Relaxed structures: Sc2HfZn6

One point defect at a time was put into Sc2HfZn6: Hf-on-Sc antisite; Zn vacancy; Sc-on-Zn antisite. The perfect cell has 27 atoms. Its lattice was held, and the atoms relaxed.

A neutral Hf-on-Sc antisite in Sc2HfZn6 (P6/mmm), 27-atom cell, relaxed in r2SCAN:
{"group": "P-6m2", "cell": {"a": 7.457, "c": 9.44}, "sites": [["Hf", "1a", 0, 0, 0], ["Hf", "1c", "1/3", "2/3", 0], ["Hf", "2g", 0, 0, 0.334], ["Sc", "1e", "2/3", "1/3", 0], ["Sc", "2h", "1/3", "2/3", 0.3308], ["Sc", "2i", "2/3", "1/3", 0.3338], ["Zn", "6m", 0.0006, 0.3331, 0.5], ["Zn", "12o", 0.0003, 0.3326, 0.1636]]}

A neutral Hf-on-Sc antisite in Sc2HfZn6 (P6/mmm), 27-atom cell, relaxed in PBEsol:
{"group": "P-6m2", "cell": {"a": 7.434, "c": 9.277}, "sites": [["Hf", "1a", 0, 0, 0], ["Hf", "1c", "1/3", "2/3", 0], ["Hf", "2g", 0, 0, 0.334], ["Sc", "1e", "2/3", "1/3", 0], ["Sc", "2h", "1/3", "2/3", 0.3307], ["Sc", "2i", "2/3", "1/3", 0.3338], ["Zn", "6m", 0.0006, 0.3333, 0.5], ["Zn", "12o", 0.0002, 0.3328, 0.1642]]}

A neutral Hf-on-Sc antisite in Sc2HfZn6 (P6/mmm), 27-atom cell, relaxed in r2SCAN+SOC:
{"group": "P-6m2", "cell": {"a": 7.46, "c": 9.422}, "sites": [["Hf", "1a", 0, 0, 0], ["Hf", "1c", "1/3", "2/3", 0], ["Hf", "2g", 0, 0, 0.3339], ["Sc", "1e", "2/3", "1/3", 0], ["Sc", "2h", "1/3", "2/3", 0.3308], ["Sc", "2i", "2/3", "1/3", 0.3337], ["Zn", "6m", 0.0005, 0.333, 0.5], ["Zn", "12o", 0.0003, 0.3327, 0.1634]]}

A neutral Zn vacancy in Sc2HfZn6 (P6/mmm), 27-atom cell, relaxed in r2SCAN:
{"group": "Amm2", "cell": {"a": 9.44, "b": 12.916, "c": 7.457}, "sites": [["Hf", "2a", 0, 0, 0.0003], ["Hf", "4c", 0.3335, 0, 0.9919], ["Sc", "4d", 0, 0.1677, 0.4992], ["Sc", "8f", 0.3337, 0.1611, 0.5044], ["Zn", "2b", 0.5, 0, 0.3254], ["Zn", "4c", 0.1444, 0, 0.6684], ["Zn", "4c", 0.1835, 0, 0.3316], ["Zn", "4e", 0.5, 0.1649, 0.8351], ["Zn", "4e", 0.5, 0.168, 0.1678], ["Zn", "8f", 0.1572, 0.1662, 0.1662], ["Zn", "8f", 0.187, 0.1675, 0.8342]]}

A neutral Zn vacancy in Sc2HfZn6 (P6/mmm), 27-atom cell, relaxed in PBEsol:
{"group": "Amm2", "cell": {"a": 9.277, "b": 12.877, "c": 7.434}, "sites": [["Hf", "2b", 0.5, 0, 0], ["Hf", "4c", 0.1663, 0, 0.0078], ["Sc", "4e", 0.5, 0.1678, 0.501], ["Sc", "8f", 0.166, 0.1615, 0.4954], ["Zn", "2a", 0, 0, 0.6726], ["Zn", "4c", 0.3204, 0, 0.6682], ["Zn", "4c", 0.3537, 0, 0.3324], ["Zn", "4d", 0, 0.1648, 0.1654], ["Zn", "4d", 0, 0.1678, 0.832], ["Zn", "8f", 0.3179, 0.1674, 0.1661], ["Zn", "8f", 0.339, 0.1664, 0.8338]]}

A neutral Zn vacancy in Sc2HfZn6 (P6/mmm), 27-atom cell, relaxed in r2SCAN+SOC:
{"group": "Amm2", "cell": {"a": 9.422, "b": 12.922, "c": 7.46}, "sites": [["Hf", "2b", 0.5, 0, 0.0001], ["Hf", "4c", 0.1667, 0, 0.0078], ["Sc", "4e", 0.5, 0.1676, 0.5007], ["Sc", "8f", 0.1662, 0.1609, 0.4956], ["Zn", "2a", 0, 0, 0.6754], ["Zn", "4c", 0.3174, 0, 0.6685], ["Zn", "4c", 0.3556, 0, 0.3313], ["Zn", "4d", 0, 0.1649, 0.1647], ["Zn", "4d", 0, 0.1682, 0.8325], ["Zn", "8f", 0.3132, 0.1674, 0.1657], ["Zn", "8f", 0.3423, 0.1663, 0.8339]]}

A neutral Sc-on-Zn antisite in Sc2HfZn6 (P6/mmm), 27-atom cell, relaxed in r2SCAN:
{"group": "Amm2", "cell": {"a": 9.44, "b": 12.916, "c": 7.457}, "sites": [["Hf", "2a", 0, 0, 0.0084], ["Hf", "4c", 0.3319, 0, 0.0029], ["Sc", "2b", 0.5, 0, 0.6637], ["Sc", "4d", 0, 0.1694, 0.4963], ["Sc", "8f", 0.3296, 0.1712, 0.4973], ["Zn", "2b", 0.5, 0, 0.3179], ["Zn", "4c", 0.1526, 0, 0.6676], ["Zn", "4c", 0.1895, 0, 0.3379], ["Zn", "4e", 0.5, 0.1673, 0.1696], ["Zn", "4e", 0.5, 0.171, 0.8413], ["Zn", "8f", 0.1527, 0.1662, 0.1663], ["Zn", "8f", 0.1855, 0.1639, 0.8312]]}

A neutral Sc-on-Zn antisite in Sc2HfZn6 (P6/mmm), 27-atom cell, relaxed in PBEsol:
{"group": "Amm2", "cell": {"a": 9.277, "b": 12.877, "c": 7.434}, "sites": [["Hf", "2b", 0.5, 0, 0.9913], ["Hf", "4c", 0.1685, 0, 0.9973], ["Sc", "2a", 0, 0, 0.3361], ["Sc", "4e", 0.5, 0.1697, 0.5038], ["Sc", "8f", 0.1703, 0.1707, 0.5025], ["Zn", "2a", 0, 0, 0.6816], ["Zn", "4c", 0.3126, 0, 0.662], ["Zn", "4c", 0.3485, 0, 0.3325], ["Zn", "4d", 0, 0.1673, 0.8309], ["Zn", "4d", 0, 0.1712, 0.1592], ["Zn", "8f", 0.3163, 0.1641, 0.1689], ["Zn", "8f", 0.3453, 0.1664, 0.8335]]}

A neutral Sc-on-Zn antisite in Sc2HfZn6 (P6/mmm), 27-atom cell, relaxed in r2SCAN+SOC:
{"group": "Amm2", "cell": {"a": 9.422, "b": 12.922, "c": 7.46}, "sites": [["Hf", "2b", 0.5, 0, 0.9916], ["Hf", "4c", 0.1682, 0, 0.9973], ["Sc", "2a", 0, 0, 0.3363], ["Sc", "4e", 0.5, 0.1694, 0.5038], ["Sc", "8f", 0.1706, 0.1711, 0.5026], ["Zn", "2a", 0, 0, 0.6822], ["Zn", "4c", 0.31, 0, 0.6622], ["Zn", "4c", 0.3471, 0, 0.3325], ["Zn", "4d", 0, 0.1673, 0.8304], ["Zn", "4d", 0, 0.1709, 0.1585], ["Zn", "8f", 0.3144, 0.1639, 0.1688], ["Zn", "8f", 0.3469, 0.1661, 0.8337]]}
